Relaxed structures: ZrRh

In ZrRh, every Zr atom was replaced by Mg, Ti or In. Each began in the structure of ZrRh, and the atoms and the lattice relaxed within its symmetry.

InRh (Pm-3m), held on the lattice of ZrRh, relaxed in PBEsol (VASP):
{"group": "Pm-3m", "cell": {"a": 3.254}, "sites": [["In", "1b", 0.5, 0.5, 0.5], ["Rh", "1a", 0, 0, 0]]}
